Triclinic Lu5ScSe4S4 from first principles

Lu5ScSe4S4 was built from Sc3Se2S2 (C2/m) by replacing 83.3% of the Sc by Lu in an ordered pattern.

We optimised the atoms and lattice with plane-wave r2SCAN in VASP. For comparison we relaxed it with PBEsol (VASP) and the machine-learned potential MACE-MPA-0.

Computing times, on virtual CPUs of a shared Intel Xeon server
Method | k-points | One run
r2SCAN (VASP) | 6×6×5 | 8.7 min on 16 CPUs
PBEsol (VASP) | 6×6×5 | 4.6 min on 16 CPUs
MACE-MPA-0 | n/a | under 1 s on 1 CPU
One run is the wall time to compute the 14-atom cell from scratch, at fixed geometry with those k-points, plus any analysis of its bands, orbitals and charges, which differs between methods.

The formation energy's elemental references include the S8 molecule. The density of states is a broadened average over interpolated bands, and can be 20% or more from the value at the Fermi level itself.

Formation energy (eV/atom): r2SCAN gives −2.164, PBEsol gives −1.925, MACE-MPA-0 gives −1.932
Volume per atom (Å³): r2SCAN gives 23.31, PBEsol gives 22.34, MACE-MPA-0 gives 23.71
Bulk modulus (GPa): MACE-MPA-0 gives 48
Density of states within 0.4 eV of E_F (states/eV per atom): r2SCAN gives 0.25, PBEsol gives 0.24

It has no band gap in r2SCAN, and the states at the Fermi level are mainly Lu d and Sc d.

At 0 K, MACE-MPA-0 finds no imaginary vibration in a supercell of 28 atoms.

The crystal is triclinic (P1). Its primitive cell in POSCAR format:
Lu5ScSe4S4
1.0
6.3528 1.9221 0.0088
-0.0008 7.6913 0.0003
-1.106 3.846 6.677
S Lu Sc Se
4 5 1 4
Direct
0.7425 0.7615 0.1059
0.7466 0.2583 0.1102
0.257 0.2399 0.8875
0.2575 0.7441 0.887
0.0015 0.0002 0.9967
0.004 0.4994 0.0008
0.4881 0.5037 0.7479
0.5113 0.4963 0.2517
0.5118 0.9964 0.2526
0.488 0.0025 0.7508
0.2437 0.7526 0.3733
0.2471 0.2488 0.3794
0.75 0.2437 0.6272
0.7509 0.7527 0.629